Relaxed structures: CdIn2GeO6

In CdIn2GeO6, every Ge atom was replaced by Si, Sn or Hf. Each began in the structure of CdIn2GeO6, and the atoms and the lattice relaxed within its symmetry.

CdIn2GeO6 (P-6m2), unstable to distortion according to a learned potential, relaxed in PBEsol (VASP):
{"group": "P-6m2", "cell": {"a": 3.49, "c": 12.411}, "sites": [["Cd", "1c", "1/3", "2/3", 0], ["Ge", "1f", "2/3", "1/3", 0.5], ["In", "2g", 0, 0, 0.2556], ["O", "1a", 0, 0, 0], ["O", "1b", 0, 0, 0.5], ["O", "2h", "1/3", "2/3", 0.1988], ["O", "2i", "2/3", "1/3", 0.3561]]}

CdIn2SiO6 (P-6m2), unstable to distortion according to a learned potential, relaxed in r2SCAN (VASP):
{"group": "P-6m2", "cell": {"a": 3.472, "c": 12.218}, "sites": [["Cd", "1c", "1/3", "2/3", 0], ["In", "2g", 0, 0, 0.2609], ["O", "1a", 0, 0, 0], ["O", "1b", 0, 0, 0.5], ["O", "2h", "1/3", "2/3", 0.2059], ["O", "2i", "2/3", "1/3", 0.3663], ["Si", "1f", "2/3", "1/3", 0.5]]}

CdIn2SnO6 (P-6m2), unstable to distortion according to a learned potential, relaxed in r2SCAN (VASP):
{"group": "P-6m2", "cell": {"a": 3.569, "c": 12.563}, "sites": [["Cd", "1c", "1/3", "2/3", 0], ["In", "2g", 0, 0, 0.2431], ["O", "1a", 0, 0, 0], ["O", "1b", 0, 0, 0.5], ["O", "2h", "1/3", "2/3", 0.1921], ["O", "2i", "2/3", "1/3", 0.3424], ["Sn", "1f", "2/3", "1/3", 0.5]]}

CdIn2SnO6 (P-6m2), held on the lattice of CdIn2GeO6, relaxed in r2SCAN (VASP):
{"group": "P-6m2", "cell": {"a": 3.494, "c": 12.424}, "sites": [["Cd", "1c", "1/3", "2/3", 0], ["In", "2g", 0, 0, 0.2422], ["O", "1a", 0, 0, 0], ["O", "1b", 0, 0, 0.5], ["O", "2h", "1/3", "2/3", 0.1896], ["O", "2i", "2/3", "1/3", 0.3414], ["Sn", "1f", "2/3", "1/3", 0.5]]}

CdIn2SnO6 (P-6m2), held on the lattice of CdIn2GeO6, relaxed in PBEsol (VASP):
{"group": "P-6m2", "cell": {"a": 3.49, "c": 12.411}, "sites": [["Cd", "1c", "1/3", "2/3", 0], ["In", "2g", 0, 0, 0.2429], ["O", "1a", 0, 0, 0], ["O", "1b", 0, 0, 0.5], ["O", "2h", "1/3", "2/3", 0.1884], ["O", "2i", "2/3", "1/3", 0.3404], ["Sn", "1f", "2/3", "1/3", 0.5]]}
